Computed properties of TiVRuC (P-3m1)

The starting structure is that of TiTaAlC (P-3m1), with Ta replaced by V and Al replaced by Ru.

Method
Structure relaxed by PBEsol in a DFT program. Relaxed separately: the machine-learned potential PET-OMAD-S and r2SCAN.

Computing times, on virtual CPUs of a shared Intel Xeon (Granite Rapids) server
Method | k-points | One run
PBEsol | 15×15×3 | 50 s on 1 CPU
r2SCAN | 15×15×3 | 40 s on 1 CPU
PET-OMAD-S | n/a | under 1 s on 1 CPU
One run is the wall time to compute the 8-atom cell from scratch, at fixed geometry with those k-points, plus any analysis of its bands, orbitals and charges, which differs between methods.

The density of states is a broadened average over interpolated bands, and can be 20% or more from the value at the Fermi level itself. The formation energy's elemental references include diamond-cubic C. The k-mesh alone can make changes of about 3% in the density of states, so its trend here is hardly resolved.

Structure
The crystal is trigonal (P-3m1). Its primitive cell in extended XYZ format, in Å:
8
Lattice="1.4438 -2.5007 0 1.4438 2.5007 0 0 0 12.9437" pbc="T T T"
C 0 0 6.472
C 0 0 0
Ti 1.444 0.834 11.706
Ti 1.444 -0.834 1.238
V 1.444 -0.834 5.339
V 1.444 0.834 7.604
Ru 1.444 -0.834 9.604
Ru 1.444 0.834 3.34

Properties
Formation energy (eV/atom): PBEsol gives −0.512, PET-OMAD-S gives −0.523, r2SCAN gives −0.568
Bulk modulus (GPa): PBEsol gives 247, PET-OMAD-S gives 238, r2SCAN gives 242
Density of states within 0.4 eV of E_F (states/eV per atom): PBEsol gives 0.69, r2SCAN gives 0.66
Shear modulus (GPa): PBEsol gives 76, PET-OMAD-S gives 76, r2SCAN gives 68

Stability
At 0 K, PBEsol finds no imaginary vibration at the zone centre.